Magnetic moments of YNiSi (Pnma)

The starting structure is Materials Project mp-20557.

Method
VASP relaxed the atoms and the lattice in PBE, with PBE PAW potentials (Si, Ni_pv, Y_sv), a 520 eV cutoff, Gaussian smearing of 0.1 eV and 4×6×4 k-points along the computed cell's own vectors. The spins are collinear and spin–orbit coupling is left out, so no moment has an orbital part. An atom's moment is the part within a sphere round it, so the atoms' moments needn't add up to the cell's.

Computing times, on virtual CPUs of a shared server
Method | k-points | Work | Runs | Total CPU time
PBE (VASP) | 4×6×4 | 1 cell of 12 atoms, relaxed | 6 | 4.3 h
A total includes any relaxation, mostly from another method's geometry, and further runs for band edges, spin states, other properties or references, whose cells and meshes can differ.

The PBE formation energy is against the pure elements, each relaxed by the same method, and has no fitted corrections. In a test on known compounds, such values lay typically 0.05 eV per atom from measured enthalpies, and over 0.18 in one case of ten. It doesn't show whether the crystal is stable against other compounds.

Results
Property | Method and value
Net spin moment of the 12-atom cell | PBE gives 0.00 μB
Formation energy | PBE gives −0.829 eV/atom
Volume | PBE gives 17.05 Å³ per atom

In PBE the state given has no atom with a moment of 0.1 μB or more, and no gap or one of under 0.1 eV. Its spins started with sizes of 1.5 μB on Ni. The crystal was first relaxed from a start with parallel spins, and two other patterns of signs were then tried at that geometry. Both ended with much the same moments as the first. An order that wasn't tried may lie lower. The relaxation kept the symmetry of the atoms and their starting spins. Any distortions of under 0.02 Å were then averaged out.

Structure
The crystal is orthorhombic (Pnma). Its 12-atom cell in fractional coordinates:
a, b, c = 6.869, 4.16, 7.158 Å; α, β, γ = 90°, 90°, 90°
Si 0.8089 0.25 0.9121
Si 0.1911 0.75 0.0879
Si 0.3089 0.25 0.5879
Si 0.6911 0.75 0.4121
Ni 0.8126 0.75 0.0819
Ni 0.1874 0.25 0.9181
Ni 0.3126 0.75 0.4181
Ni 0.6874 0.25 0.5819
Y 0.4911 0.25 0.2014
Y 0.5089 0.75 0.7986
Y 0.9911 0.25 0.2986
Y 0.0089 0.75 0.7014

Spin moments in μB, in the same order of atoms:
PBE: 0.00 0.00 0.00 0.00 0.00 0.00 0.00 0.00 0.00 0.00 0.00 0.00